Relaxed structures: ScAlN2

A uniaxial stress strained ScAlN2 along [010]. Positive strain is tensile. Indices refer to the conventional cell of the ordered crystal (Pmc21). The atoms and the rest of the lattice relaxed, so that the only stress is the imposed one.

ScAlN2 (Pmc21), relaxed in TM (VASP):
{"group": "Pmc2_1", "cell": {"a": 3.365, "b": 6.055, "c": 4.695}, "sites": [["Al", "2a", 0, 0.3406, 0.9846], ["N", "2a", 0, 0.3603, 0.3905], ["N", "2b", 0.5, 0.1832, 0.9262], ["Sc", "2b", 0.5, 0.1745, 0.4588]]}

ScAlN2 (Pmc21), -0.75% uniaxial strain along [010], relaxed in PBEsol (VASP) (doubtful):
{"group": "Pmc2_1", "cell": {"a": 3.395, "b": 6.056, "c": 4.567}, "sites": [["Al", "2a", 0, 0.3394, 0.976], ["N", "2a", 0, 0.3573, 0.4008], ["N", "2b", 0.5, 0.1814, 0.93], ["Sc", "2b", 0.5, 0.1748, 0.4532]]}

ScAlN2 (Pmc21), -0.75% uniaxial strain along [010], relaxed in TM (VASP):
{"group": "Pmc2_1", "cell": {"a": 3.363, "b": 6.011, "c": 4.745}, "sites": [["Al", "2a", 0, 0.3403, 0.987], ["N", "2a", 0, 0.3601, 0.387], ["N", "2b", 0.5, 0.1836, 0.9238], ["Sc", "2b", 0.5, 0.1748, 0.4622]]}

ScAlN2 (Pmc21), +0.75% uniaxial strain along [010], relaxed in PBEsol (VASP) (doubtful):
{"group": "Pmc2_1", "cell": {"a": 3.399, "b": 6.147, "c": 4.467}, "sites": [["Al", "2a", 0, 0.34, 0.9669], ["N", "2a", 0, 0.3576, 0.4111], ["N", "2b", 0.5, 0.1804, 0.9342], ["Sc", "2b", 0.5, 0.1745, 0.4478]]}

ScAlN2 (Pmc21), +0.75% uniaxial strain along [010], relaxed in TM (VASP):
{"group": "Pmc2_1", "cell": {"a": 3.364, "b": 6.102, "c": 4.651}, "sites": [["Al", "2a", 0, 0.341, 0.9819], ["N", "2a", 0, 0.3606, 0.3939], ["N", "2b", 0.5, 0.1826, 0.928], ["Sc", "2b", 0.5, 0.1741, 0.4562]]}

ScAlN2 (Pmc21), +1.5% uniaxial strain along [010], relaxed in PBEsol (VASP) (doubtful):
{"group": "Pmc2_1", "cell": {"a": 3.401, "b": 6.193, "c": 4.421}, "sites": [["Al", "2a", 0, 0.3403, 0.9611], ["N", "2a", 0, 0.3578, 0.4175], ["N", "2b", 0.5, 0.1799, 0.9359], ["Sc", "2b", 0.5, 0.1743, 0.4455]]}

ScAlN2 (Pmc21), +1.5% uniaxial strain along [010], relaxed in TM (VASP):
{"group": "Pmc2_1", "cell": {"a": 3.363, "b": 6.147, "c": 4.612}, "sites": [["Al", "2a", 0, 0.3413, 0.9793], ["N", "2a", 0, 0.361, 0.3969], ["N", "2b", 0.5, 0.1821, 0.9296], ["Sc", "2b", 0.5, 0.1741, 0.4543]]}

ScAlN2 (Pmc21), +1.5% uniaxial strain along [010], other dimensions held, relaxed in PBEsol (VASP) (doubtful):
{"group": "Pmc2_1", "cell": {"a": 3.397, "b": 6.193, "c": 4.517}, "sites": [["Al", "2a", 0, 0.3409, 0.971], ["N", "2a", 0, 0.3584, 0.4069], ["N", "2b", 0.5, 0.1803, 0.9326], ["Sc", "2b", 0.5, 0.1745, 0.4495]]}

ScAlN2 (Pmc21), +1.5% uniaxial strain along [010], other dimensions held, relaxed in TM (VASP):
{"group": "Pmc2_1", "cell": {"a": 3.366, "b": 6.147, "c": 4.691}, "sites": [["Al", "2a", 0, 0.3416, 0.9837], ["N", "2a", 0, 0.3614, 0.3921], ["N", "2b", 0.5, 0.1825, 0.9269], ["Sc", "2b", 0.5, 0.1745, 0.4574]]}
